Computed properties of Y2TiN3 (Cmmm)

This crystal was derived from Sc2TiN3 (I4/mmm) by rearranging the Sc and Ti atoms into a pattern of space group Cmmm, then replacing Sc by Y.

Method
Structure relaxed by r2SCAN in our DFT code. Relaxed separately: the hybrid HSE06 (our DFT code), PBEsol (our DFT code) and the machine-learned potential MACE-MPA-0.

Computing times, on virtual CPUs of a shared AMD EPYC server
Method | k-points | One run
r2SCAN (our DFT code) | 8×8×8 | 2 min on 1 CPU
PBEsol (our DFT code) | 8×8×8 | 87 s on 1 CPU
r2SCAN-L (VASP) | 8×8×8 | not given
r2SCAN+SOC (our DFT code) | 8×8×8 | 2.8 min on 4 CPUs
HSE06 (our DFT code) | 8×8×8 | 4.5 min on 12 CPUs
MACE-MPA-0 | n/a | 1.5 s on 1 CPU
One run is the wall time to compute the 12-atom cell from scratch, at fixed geometry with those k-points, plus any analysis of its bands, orbitals and charges, which differs between methods.

A machine-learned potential finds that this structure, once disturbed, distorts and gains at least 23 meV per atom. HSE06 tends to make a metal's bands too wide and its moments too large, so a GGA is often nearer to measurement. The density of states is a broadened average over interpolated bands, and can be 20% or more from the value at the Fermi level itself.

Properties
Property | Method and value
Formation energy (eV/atom) | r2SCAN gives −1.762, HSE06 gives −1.616, PBEsol gives −1.681, MACE-MPA-0 gives −1.573
Volume per atom (Å³) | r2SCAN gives 13.00, HSE06 gives 12.84, PBEsol gives 12.68, MACE-MPA-0 gives 13.15
Density of states within 0.4 eV of E_F (states/eV per atom) | r2SCAN gives 0.29, HSE06 gives 0.23, PBEsol gives 0.27
Highest phonon at Γ (cm⁻¹) | PBEsol gives 576, MACE-MPA-0 gives 554

It has no band gap in r2SCAN, and the states at the Fermi level are mainly Ti d. It has none in HSE06 either.

Stability
At 0 K, r2SCAN finds a vibration that is very soft or unstable.

Structure
The crystal is orthorhombic (Cmmm). Its primitive cell in extended XYZ format, in Å:
12
Lattice="3.3408 3.3408 0 3.3175 -3.3175 0 -1.6704 -1.6704 -7.0393" pbc="T T T"
N 0 0 -6.853
N 3.329 0.012 -7.022
N 1.67 1.67 -4.879
N 1.659 -1.659 -4.71
N 3.329 0.012 -2.346
N 0 0 -2.346
Y 1.67 1.67 -2.346
Y 1.659 -1.659 -2.346
Y 3.329 0.012 -4.717
Y 1.659 -1.659 -7.015
Ti 0 0 -4.812
Ti 1.67 1.67 -6.921